Crystal record: Sc2AuZn (P4/mmm)

Sc2AuZn was derived from Y2AuZn (Pm) by replacing Y by Sc.

Method
r2SCAN: meta-GGA DFT, gave the structure
HSE06: hybrid DFT, relaxed for itself

Computing times, on virtual CPUs of a shared AMD EPYC server
Method | k-points | One run
r2SCAN | 11×9×8 | 68 s on 1 CPU
r2SCAN+SOC | 11×9×8 | 76 s on 2 CPUs
HSE06 | 9×7×7 | 56 s on 4 CPUs
One run is the wall time to compute the 4-atom cell from scratch, at fixed geometry with those k-points, plus any analysis of its bands, orbitals and charges, which differs between methods.

The cell's proportions changed by 30% as it relaxed. The plasma energy is the unscreened one, from the bands' slopes on the Fermi surface, which was sampled on a fine grid of its own, and not on the k-mesh. It is not the plasmon's energy, which is shifted by transitions between bands. Among metals that have been measured, Drude fits to optical data mostly come within 10% of such values for simple and noble metals. They are up to about 40% lower for transition metals and their compounds, and lower still for strongly correlated ones. The mean over directions is a root mean square, and can be far from the value in any one direction: here the values in the basal plane and along c differ by a factor of up to 1.7. Spin-orbit coupling can matter with Au: in tests on metals with 5d elements, it lowered the plasma energy by 5% typically and 17% at most. The product ρλ of resistivity and mean free path follows from the Fermi surface alone, which was sampled on a fine grid of its own, and not on the k-mesh. It assumes one mean free path λ for all electrons, and gives neither ρ nor λ by itself. The smaller it is, the less resistivity a thin film's or wire's surfaces add. As a guide to real films it is rough: among metals that have been measured, fits to resistivity against thickness match it for some, and are larger for most, at times tenfold. The mean over directions is a harmonic one, and can be far from the value in any one direction: here the values in the basal plane and along c differ by a factor of up to 2.4. Spin-orbit coupling can matter with Au: in tests on W and Pt, it raised ρλ by 10 to 25%. HSE06 tends to make a metal's bands too wide and its moments too large, so a GGA is often nearer to measurement.

Structure
The crystal is tetragonal (P4/mmm). Its primitive cell in fractional coordinates:
a, b, c = 3.389, 4.721, 4.72 Å; α, β, γ = 90°, 90°, 90°
Zn 0.6121 0.5 0.0288
Sc 0.1121 0 0.0288
Sc 0.1121 0.5 0.5288
Au 0.6121 0 0.5288

Stability
At 0 K, PBEsol in a DFT program finds an imaginary vibration in a supercell of 720 atoms, which may only come from too few k-points.

Properties
Property | Method and value
Formation energy (eV/atom) | r2SCAN gives −0.669, HSE06 gives −0.658
Volume per atom (Å³) | r2SCAN gives 18.88, HSE06 gives 19.10
Drude plasma energy (mean over directions), in eV | r2SCAN gives 3.63
Resistivity times mean free path, ρλ (mean over directions), in 10⁻¹⁶ Ω m² | r2SCAN gives 19.7

It has no band gap in r2SCAN, and the states at the Fermi level are mainly Sc d. It has none in HSE06 either.